Relaxed structures: RuCo2Cu

In RuCo2Cu, one Cu atom in 8 was replaced by Fe or Ag. All runs used one cell of 32 atoms, in which the atoms and the lattice relaxed.

Fe substituting for Cu in RuCo2Cu (P4/mmm), 1 in 8, spin-polarized, relaxed in PBEsol (doubtful):
{"group": "I4/mmm", "cell": {"a": 7.212, "c": 14.16}, "sites": [["Co", "16n", 0, 0.2477, 0.3748], ["Co", "16n", 0, 0.2499, 0.1241], ["Cu", "2a", 0, 0, 0], ["Cu", "4c", 0, 0.5, 0], ["Cu", "4d", 0, 0.5, 0.25], ["Cu", "4e", 0, 0, 0.249], ["Fe", "2b", 0, 0, 0.5], ["Ru", "8f", 0.25, 0.25, 0.25], ["Ru", "8h", 0.2462, 0.2462, 0.5]]}

Ag substituting for Cu in RuCo2Cu (P4/mmm), 1 in 8, spin-polarized, relaxed in PBEsol:
{"group": "I4/mmm", "cell": {"a": 7.322, "c": 14.034}, "sites": [["Ag", "2b", 0, 0, 0.5], ["Co", "16n", 0, 0.2495, 0.1259], ["Co", "16n", 0, 0.2565, 0.3736], ["Cu", "2a", 0, 0, 0], ["Cu", "4c", 0, 0.5, 0], ["Cu", "4d", 0, 0.5, 0.25], ["Cu", "4e", 0, 0, 0.2517], ["Ru", "8f", 0.25, 0.25, 0.25], ["Ru", "8h", 0.244, 0.244, 0]]}
